Relaxed structures: AgCuS

In AgCuS, one S atom in 8 was replaced by P, Cl or Se. All runs used one cell of 24 atoms, in which the atoms and the lattice relaxed.

P substituting for S in AgCuS (Pnma), 1 in 8, relaxed in r2SCAN (VASP):
24
Lattice="-0.0323 3.9007 6.7159 -0.0323 -3.9007 6.7159 8.2793 0 -0.0407" pbc="T T T"
Ag 8.234 0.975 1.65
Cu 1.989 -0.991 1.763
S 2.109 0.975 2.879
S 5.994 -0.942 3.678
Ag 8.256 -0.995 4.642
Cu 6.17 0.975 4.825
Cu 2.05 0.975 5.114
Cu 2.083 -2.926 5.157
Ag 4.379 -1.238 5.864
Ag 4.379 3.189 5.864
S 1.919 -0.953 6.215
S 1.919 2.903 6.215
P 6.241 -2.926 6.938
S 6.329 0.975 7.071
Cu 6.128 -1.023 8.134
Ag 4.074 0.975 8.052
Cu 6.128 2.973 8.134
Ag 4.144 -2.926 8.278
Cu 1.956 -0.959 8.479
Ag 8.088 0.975 8.878
S 2.171 0.975 9.612
S 5.962 -1.009 10.394
Ag -0.056 -0.955 11.398
Cu 6.211 0.975 11.416

P substituting for S in AgCuS (Pnma), 1 in 8, relaxed in PBEsol (VASP):
24
Lattice="-0.0264 3.8647 6.6569 -0.0264 -3.8647 6.6569 7.9605 0 -0.0347" pbc="T T T"
Cu 1.867 -0.94 1.845
Ag 7.835 0.966 1.939
S 2.106 0.966 3.013
S 5.693 -0.948 3.643
Ag 0.085 -0.88 4.405
Cu 5.942 0.966 4.751
Cu 1.984 -2.899 5.098
Cu 2.126 0.966 5.278
Ag 4.202 -1.254 5.779
Ag 4.202 3.186 5.779
S 1.765 -0.99 6.237
S 1.765 2.923 6.237
P 6.088 -2.899 6.879
S 6.154 0.966 6.979
Ag 3.79 0.966 7.654
Cu 5.867 -0.981 8.05
Cu 5.867 2.913 8.05
Ag 3.955 -2.899 8.134
Cu 1.84 -0.993 8.501
Ag 7.762 0.966 8.891
S 2.177 0.966 9.533
S 5.667 -0.984 10.3
Ag 0.058 -1.053 11.062
Cu 6.096 0.966 11.309

Cl substituting for S in AgCuS (Pnma), 1 in 8, relaxed in r2SCAN (VASP):
24
Lattice="-0.4467 3.8276 6.6889 -0.0616 -3.8466 6.7092 8.5324 -0.3916 -0.3015" pbc="T T T"
Cu 6.17 -0.809 0.879
Cu 2.024 -0.997 1.611
Ag 8.374 -0.178 2.841
S 2.147 0.926 2.774
S 6.141 -1.202 3.286
Cu 6.258 0.353 4.807
Ag 8.293 -2.074 4.886
Cu 1.916 0.942 4.998
Ag 4.612 -1.706 5.529
S 2.129 -1.001 6.031
S 1.339 2.799 6.037
S 6.178 0.859 6.925
Cl 7.416 -2.679 7.287
Ag 3.759 1.137 7.686
Ag 4.048 -3.075 7.883
Cu 5.788 -0.938 8.178
Cu 1.991 -1.065 8.252
Ag 7.976 0.644 8.735
S 1.868 0.865 9.372
S 5.444 -1.621 10.271
Cu 5.675 0.517 10.423
Ag 7.775 -1.269 11.12
Cu 1.693 0.855 11.611
Ag 3.913 -0.709 12.207

Cl substituting for S in AgCuS (Pnma), 1 in 8, relaxed in PBEsol (VASP):
24
Lattice="-0.4507 3.7858 6.654 -0.104 -3.8297 6.6857 8.2228 -0.361 -0.3406" pbc="T T T"
Cu 6.027 -0.786 0.838
Cu 1.938 -0.991 1.651
Ag 8.047 -0.159 2.817
S 2.106 0.922 2.791
S 5.807 -1.182 3.196
Cu 6.078 0.346 4.728
Ag 7.87 -2.012 4.861
Cu 1.837 0.95 5.002
Ag 4.445 -1.693 5.476
S 1.999 -1.003 5.999
S 1.294 2.793 6.05
S 5.951 0.858 6.837
Cl 7.128 -2.622 7.253
Ag 3.575 1.117 7.562
Ag 3.845 -3.056 7.796
Cu 5.519 -0.926 8.096
Cu 1.904 -1.091 8.207
Ag 7.599 0.72 8.763
S 1.784 0.825 9.321
S 5.161 -1.648 10.177
Cu 5.348 0.495 10.312
Ag 7.463 -1.235 10.979
Cu 1.555 0.83 11.536
Ag 3.724 -0.739 12.11

Se substituting for S in AgCuS (Pnma), 1 in 8, relaxed in r2SCAN (VASP):
24
Lattice="-0.0103 4 6.6264 -0.0103 -4 6.6264 8.1172 0 -0.0125" pbc="T T T"
Cu 1.961 -0.989 1.996
Ag 8.007 1 2.232
S 2.244 1 3.009
S 5.862 -0.948 3.618
Ag 0.092 -1.019 4.487
Cu 6.172 1 4.682
Cu 2.091 -3 5.3
Cu 2.105 1 5.325
Ag 4.173 -1.04 5.488
Ag 4.173 3.04 5.488
S 1.826 -1.002 6.302
S 1.826 3.002 6.302
Se 6.351 -3 6.838
S 6.26 1 6.953
Ag 3.952 -3 7.819
Ag 3.911 1 7.776
Cu 5.958 -0.964 7.975
Cu 5.958 2.964 7.975
Cu 1.951 -1.011 8.623
Ag 8.015 1 8.722
S 2.204 1 9.611
S 5.852 -1.052 10.245
Cu 6.132 1 11.003
Ag 0.082 -0.981 11.114

Se substituting for S in AgCuS (Pnma), 1 in 8, relaxed in PBEsol (VASP):
24
Lattice="-0.006 3.9635 6.5919 -0.006 -3.9635 6.5919 7.8685 0 -0.0077" pbc="T T T"
Cu 1.88 -0.979 1.999
Ag 7.705 0.991 2.298
S 2.195 0.991 3.01
S 5.647 -0.931 3.589
Ag 0.134 -1.036 4.383
Cu 6.015 0.991 4.656
Cu 2.054 -2.973 5.288
Cu 2.062 0.991 5.309
Ag 4.098 -1.034 5.546
Ag 4.098 3.016 5.546
S 1.741 -0.992 6.283
S 1.741 2.973 6.283
Se 6.202 -2.973 6.777
S 6.108 0.991 6.909
Ag 3.792 -2.973 7.718
Ag 3.756 0.991 7.664
Cu 5.771 -0.961 7.927
Cu 5.771 2.942 7.927
Cu 1.874 -1.002 8.591
Ag 7.745 0.991 8.745
S 2.182 0.991 9.578
S 5.641 -1.051 10.181
Cu 5.936 0.991 10.93
Ag 0.128 -0.946 10.975
